Relaxed structures: ZrVS4

In ZrVS4, the spins of the V atoms were started parallel, alternating in sign from one plane of V to the next, or absent. Indices refer to the conventional cell of the ordered crystal (Pc). The atoms, the lattice and the sizes of the moments relaxed in each state.

ZrVS4 (Pc), spins ferromagnetic, relaxed in PBEsol (VASP):
{"group": "Pc", "cell": {"a": 5.86, "b": 6.15, "c": 5.827, "beta": 91.55}, "sites": [["S", "2a", 0.073, 0.3544, 0.3458], ["S", "2a", 0.4487, 0.0119, 0.4949], ["S", "2a", 0.5824, 0.4808, 0.5054], ["S", "2a", 0.899, 0.117, 0.8802], ["V", "2a", 0.7185, 0.1875, 0.235], ["Zr", "2a", 0.2784, 0.3112, 0.7646]]}

ZrVS4 (started in Pc), spins alternating (001) planes, relaxed in PBEsol (VASP):
12
Lattice="0.1737 0.0013 5.8011 5.8636 -0.0003 0.0042 -0.0003 6.1527 0.0013" pbc="T T T"
S 2.45 2.959 0.034
V 1.687 4.993 1.383
Zr 4.28 1.908 1.542
S 5.498 3.976 2.001
S 0.661 0.729 2.195
S 2.537 3.193 2.935
S 3.313 6.073 2.875
V 1.776 1.163 4.283
Zr 4.366 4.245 4.443
S 5.586 2.178 4.901
S 0.747 5.426 5.097
S 3.401 0.08 5.774

ZrVS4 (Pc), no spin, relaxed in PBEsol (VASP):
{"group": "Pc", "cell": {"a": 5.843, "b": 6.162, "c": 5.746, "beta": 91.56}, "sites": [["S", "2a", 0.073, 0.3509, 0.3409], ["S", "2a", 0.4477, 0.0171, 0.4941], ["S", "2a", 0.5859, 0.4755, 0.5096], ["S", "2a", 0.8949, 0.1189, 0.8755], ["V", "2a", 0.7193, 0.1893, 0.2335], ["Zr", "2a", 0.2792, 0.312, 0.7725]]}
